Relaxed structures from a DFT study of Er on Zr's site in ZrSiO4 (I41/amd)

They can include metastable forms and reference structures, such as a clean host or a free molecule. Learned potentials proposed many of the starting structures, and made any amorphous part.

A periodic cell (ErO64Si16Zr15, net moment 1 μB), relaxed in HSE06:
96
Lattice="6.6226 -6.6226 5.988 6.6226 6.6226 5.988 -6.6226 -6.6226 5.988" pbc="T T T"
O -1.218 -1.67 2.667
O 1.219 -1.67 2.666
Si 0 -1.658 3.739
Zr 3.3 1.649 3.731
O 3.293 -0.44 4.15
O 3.307 -2.872 4.155
O 0 -2.888 4.8
O 0 -0.436 4.807
Si 3.27 -1.654 5.232
Zr 0.001 -4.968 5.276
O -4.526 -4.975 5.651
O -2.095 -4.966 5.662
O 2.096 -4.966 5.662
O 4.527 -4.975 5.651
O 4.571 1.611 5.704
O 2.117 1.656 5.651
O 2.041 -1.662 6.289
O 4.438 -1.633 6.336
Si -3.315 -4.968 6.732
Si 3.315 -4.969 6.732
Er 6.623 -1.749 6.726
Zr 0.001 -1.648 6.732
Si 3.317 1.648 6.743
Zr 6.622 4.985 6.719
O 6.623 -3.873 7.132
O 0 -3.749 7.149
O 6.623 2.915 7.142
O 6.623 -6.253 7.179
O 0 -6.175 7.163
O 6.622 0.514 7.23
O -3.316 -6.183 7.808
O 3.317 -6.184 7.808
O -3.319 -3.759 7.814
O 3.319 -3.759 7.814
O 3.298 0.443 7.826
O 3.311 2.87 7.807
Zr -3.31 -8.282 8.225
Zr 3.311 -8.282 8.223
Si 0 -4.956 8.227
Si 6.623 -5.031 8.24
Zr 3.315 -1.657 8.225
Si 6.622 1.812 8.294
O -1.218 -8.266 8.628
O 1.219 -8.265 8.629
O -1.217 -1.647 8.645
O 1.218 -1.647 8.646
O 5.367 -1.647 8.737
O 7.879 -1.646 8.737
O 5.41 -4.991 9.318
O 7.837 -4.991 9.318
O -1.22 -4.94 9.298
O 1.22 -4.94 9.298
O 5.392 1.694 9.305
O 7.853 1.693 9.304
Si 0 -8.266 9.709
Zr 3.323 -4.974 9.718
Si 0 -1.644 9.715
Zr 3.282 1.652 9.733
Zr 9.964 1.652 9.735
Si 6.623 -1.646 9.752
O 3.316 -9.494 10.143
O 3.33 -7.062 10.138
O 3.283 -2.891 10.162
O 9.963 -2.892 10.162
O 3.296 -0.439 10.156
O 9.95 -0.439 10.156
O 0 -9.541 10.703
O 0 -7.013 10.735
O 0 -2.868 10.781
O 6.623 -2.871 10.824
O 0 -0.436 10.798
O 6.622 -0.422 10.825
Zr 0 -11.589 11.222
Si 3.353 -8.276 11.221
Zr 6.624 -4.965 11.233
Zr 0.001 -4.944 11.156
Si 3.308 -1.662 11.221
Si 9.938 -1.662 11.221
O 4.507 -4.967 11.639
O 2.054 -5.011 11.69
O 2.185 -8.255 12.324
O 4.583 -8.285 12.278
O 2.095 -1.661 12.301
O 4.526 -1.658 12.294
O 8.72 -1.658 12.293
O 11.152 -1.661 12.301
Si 3.307 -4.974 12.73
Zr 6.623 -1.656 12.723
O 6.623 -6.173 13.129
O 6.623 -3.751 13.146
O 3.325 -6.179 13.814
O 3.313 -3.753 13.795
Zr 3.308 -8.28 14.214
Si 6.623 -4.968 14.216
O 5.405 -4.987 15.285
O 7.84 -4.987 15.286

A periodic cell (ErO64Si16Zr15, charge +1), relaxed in DD-RSH-CAM:
96
Lattice="6.6226 -6.6226 5.988 6.6226 6.6226 5.988 -6.6226 -6.6226 5.988" pbc="T T T"
O -1.188 -1.699 2.652
O 1.225 -1.665 2.716
Si -0.014 -1.675 3.755
Zr 3.309 1.638 3.76
O 3.294 -2.85 4.158
O 3.271 -0.441 4.164
O -0.085 -0.477 4.842
O -0.076 -2.868 4.85
Zr -0.01 -4.978 5.245
Si 3.211 -1.649 5.236
O 2.093 -4.911 5.649
O -4.517 -4.947 5.669
O -2.105 -4.941 5.672
O 4.514 -4.941 5.65
O 2.112 1.645 5.673
O 4.533 1.63 5.658
O 1.986 -1.667 6.287
O 4.365 -1.611 6.343
Si 3.305 -4.931 6.721
Zr -0.01 -1.674 6.729
Si 3.327 1.642 6.741
Si -3.313 -4.938 6.752
Er 6.45 -1.745 6.834
Zr 6.665 4.968 6.766
O 6.603 0.528 7.085
O 6.623 -6.255 7.202
O 0.041 -6.185 7.165
O 6.649 -3.888 7.159
O -0.049 -3.762 7.187
O 6.64 2.905 7.173
O -3.291 -6.153 7.827
O 3.305 -6.152 7.762
O -3.35 -3.729 7.838
O 3.317 -3.731 7.817
O 3.297 0.445 7.832
O 3.353 2.857 7.801
Zr 3.375 -8.272 8.152
Si 0.012 -4.986 8.249
Si 6.614 1.665 8.227
Zr -3.301 -8.262 8.258
Si 6.638 -5.039 8.266
Zr 3.287 -1.631 8.279
O 1.279 -8.437 8.558
O -1.143 -8.19 8.735
O -1.198 -1.656 8.654
O 1.208 -1.661 8.653
O 7.88 -1.672 8.696
O 5.367 -1.671 8.796
O 5.424 -4.966 9.329
O 7.837 -5.023 9.349
O 1.227 -4.942 9.317
O 5.409 1.644 9.309
O 7.817 1.662 9.311
O -1.166 -5.054 9.367
Si 0.127 -8.492 9.65
Zr 3.332 -4.912 9.708
Si 0.017 -1.649 9.731
Zr 3.304 1.656 9.734
Zr 9.928 1.683 9.729
Si 6.653 -1.667 9.765
O 3.441 -7.01 9.995
O 3.266 -9.458 10.109
O 10.002 -2.865 10.185
O 3.298 -2.845 10.185
O 3.294 -0.429 10.188
O 9.982 -0.439 10.182
O -0.051 -9.606 10.745
O 0.665 -7.253 10.769
O 0.014 -2.856 10.81
O 6.668 -2.875 10.843
O 0.018 -0.46 10.813
O 6.663 -0.453 10.832
Si 3.246 -8.174 11.045
Zr -0.004 -11.639 11.244
Zr 6.618 -4.982 11.25
Si 9.977 -1.65 11.246
Zr 0.038 -4.858 11.264
Si 3.332 -1.638 11.261
O 1.668 -7.824 11.62
O 2.117 -4.944 11.649
O 4.523 -4.981 11.664
O 8.761 -1.65 12.286
O 11.187 -1.652 12.306
O 2.13 -1.647 12.347
O 4.546 -1.645 12.335
O 4.126 -8.249 12.36
Si 3.315 -4.967 12.74
Zr 6.653 -1.664 12.705
O 6.607 -6.207 13.142
O 6.593 -3.78 13.162
O 3.252 -6.179 13.818
O 3.336 -3.751 13.814
Si 6.61 -5.002 14.226
Zr 3.349 -8.26 14.37
O 5.396 -5.03 15.288
O 7.829 -4.995 15.29

A periodic cell (ErO64Si16Zr15, charge -1), relaxed in DD-RSH-CAM:
96
Lattice="6.6226 -6.6226 5.988 6.6226 6.6226 5.988 -6.6226 -6.6226 5.988" pbc="T T T"
O -1.213 -1.656 2.675
O 1.213 -1.656 2.674
Si 0.001 -1.656 3.742
Zr 3.314 1.657 3.741
O 3.29 -2.864 4.154
O 3.29 -0.449 4.155
O 0 -2.87 4.809
O 0 -0.443 4.81
Zr 0 -4.965 5.247
Si 3.258 -1.657 5.235
O -4.513 -4.97 5.655
O -2.101 -4.965 5.664
O 2.101 -4.966 5.664
O 4.514 -4.97 5.655
O 2.102 1.652 5.665
O 4.514 1.657 5.655
O 2.037 -1.656 6.291
O 4.413 -1.657 6.337
Si -3.311 -4.967 6.736
Si 3.312 -4.968 6.736
Zr 0.001 -1.657 6.746
Er 6.623 -1.656 6.737
Si 3.312 1.654 6.737
Zr 6.622 4.966 6.725
O 6.623 -3.866 7.134
O 6.623 0.553 7.133
O 0 -6.173 7.167
O 6.623 -6.243 7.181
O 0 -3.762 7.155
O 6.623 2.931 7.181
O -3.314 -6.178 7.807
O 3.314 -6.178 7.807
O -3.309 -3.765 7.816
O 3.31 -3.765 7.816
O 3.309 0.452 7.817
O 3.314 2.865 7.808
Zr -3.315 -8.278 8.226
Zr 3.315 -8.279 8.223
Si 0 -4.963 8.238
Si 6.623 -5.021 8.236
Zr 3.32 -1.657 8.229
Si 6.623 1.708 8.235
O -1.213 -8.28 8.623
O 1.214 -8.28 8.624
O -1.21 -1.656 8.658
O 1.211 -1.657 8.658
O 5.366 -1.657 8.758
O 7.879 -1.656 8.758
O -1.216 -4.951 9.301
O 1.216 -4.95 9.301
O 5.416 -4.989 9.317
O 7.83 -4.989 9.317
O 5.416 1.676 9.317
O 7.829 1.676 9.316
Si 0 -8.279 9.701
Zr 3.309 -4.966 9.728
Si 0 -1.657 9.73
Zr 3.31 1.652 9.729
Zr 9.936 1.652 9.732
Si 6.623 -1.657 9.758
O 3.333 -9.485 10.142
O 3.333 -7.073 10.143
O 3.294 -2.873 10.16
O 9.952 -2.873 10.159
O 3.294 -0.44 10.159
O 9.952 -0.44 10.159
O 0 -9.535 10.702
O 0.001 -7.023 10.702
O 0.001 -2.868 10.802
O 6.623 -2.87 10.836
O 0.001 -0.446 10.801
O 6.622 -0.444 10.836
Zr 0 -11.582 11.232
Si 3.365 -8.279 11.224
Zr 0 -4.977 11.231
Zr 6.624 -4.971 11.233
Si 3.307 -1.656 11.222
Si 9.939 -1.656 11.222
O 2.109 -4.966 11.642
O 4.522 -4.97 11.652
O 2.21 -8.279 12.326
O 4.587 -8.279 12.279
O 2.106 -1.657 12.305
O 4.517 -1.657 12.293
O 8.728 -1.656 12.293
O 11.141 -1.656 12.304
Si 3.311 -4.969 12.724
Zr 6.624 -1.656 12.724
O 6.623 -6.174 13.143
O 6.623 -3.763 13.154
O 3.314 -6.17 13.805
O 3.309 -3.758 13.795
Zr 3.303 -8.28 14.217
Si 6.623 -4.972 14.226
O 5.406 -4.985 15.288
O 7.839 -4.985 15.289

A periodic cell (ErO64Si16Zr15, net moment 1 μB), relaxed in DD-RSH-CAM:
96
Lattice="6.6226 -6.6226 5.988 6.6226 6.6226 5.988 -6.6226 -6.6226 5.988" pbc="T T T"
O -1.211 -1.673 2.669
O 1.211 -1.673 2.669
Si 0 -1.656 3.74
Zr 3.297 1.65 3.733
O 3.296 -0.445 4.15
O 3.309 -2.865 4.155
O 0 -2.876 4.802
O 0 -0.441 4.805
Si 3.267 -1.653 5.23
Zr 0 -4.963 5.279
O -4.52 -4.976 5.651
O -2.105 -4.967 5.664
O 2.105 -4.967 5.664
O 4.521 -4.976 5.651
O 4.572 1.614 5.701
O 2.129 1.655 5.652
O 2.045 -1.659 6.285
O 4.426 -1.638 6.336
Si -3.317 -4.969 6.734
Si 3.317 -4.969 6.734
Er 6.623 -1.777 6.724
Zr 0.001 -1.643 6.727
Si 3.325 1.65 6.739
Zr 6.623 4.984 6.723
O 6.623 -3.899 7.129
O 0 -3.754 7.144
O 6.623 2.908 7.147
O 6.623 -6.257 7.186
O 0 -6.166 7.159
O 6.623 0.517 7.255
O -3.319 -6.176 7.809
O 3.319 -6.176 7.809
O -3.321 -3.767 7.815
O 3.321 -3.767 7.814
O 3.315 0.451 7.823
O 3.315 2.863 7.805
Zr -3.312 -8.283 8.225
Zr 3.313 -8.283 8.225
Si 0 -4.955 8.219
Si 6.623 -5.042 8.244
Zr 3.32 -1.657 8.228
Si 6.623 1.846 8.321
O -1.211 -8.263 8.626
O 1.212 -8.263 8.626
O -1.21 -1.645 8.644
O 1.211 -1.645 8.644
O 5.376 -1.652 8.74
O 7.87 -1.652 8.74
O 5.416 -4.993 9.32
O 7.83 -4.993 9.32
O -1.211 -4.938 9.29
O 1.212 -4.938 9.29
O 5.397 1.704 9.313
O 7.849 1.703 9.313
Si 0 -8.264 9.705
Zr 3.327 -4.973 9.721
Si 0 -1.642 9.711
Zr 3.282 1.654 9.733
Zr 9.965 1.654 9.733
Si 6.623 -1.649 9.756
O 3.314 -9.488 10.143
O 3.328 -7.068 10.138
O 3.282 -2.883 10.162
O 9.964 -2.883 10.162
O 3.295 -0.446 10.157
O 9.952 -0.446 10.157
O 0 -9.536 10.696
O 0 -7.019 10.734
O 0 -2.86 10.776
O 6.623 -2.866 10.83
O 0 -0.444 10.796
O 6.623 -0.429 10.827
Zr 0 -4.934 11.129
Zr 0 -11.593 11.213
Si 3.356 -8.276 11.218
Zr 6.623 -4.966 11.235
Si 3.306 -1.662 11.223
Si 9.94 -1.662 11.223
O 4.495 -4.967 11.64
O 2.052 -5.009 11.688
O 2.198 -8.261 12.324
O 4.578 -8.282 12.273
O 2.099 -1.66 12.302
O 4.516 -1.657 12.295
O 8.73 -1.657 12.294
O 11.147 -1.661 12.302
Si 3.298 -4.973 12.727
Zr 6.623 -1.659 12.722
O 6.623 -6.165 13.126
O 6.623 -3.759 13.146
O 3.308 -6.171 13.811
O 3.309 -3.759 13.793
Zr 3.304 -8.28 14.216
Si 6.623 -4.969 14.214
O 5.412 -4.99 15.282
O 7.834 -4.99 15.282
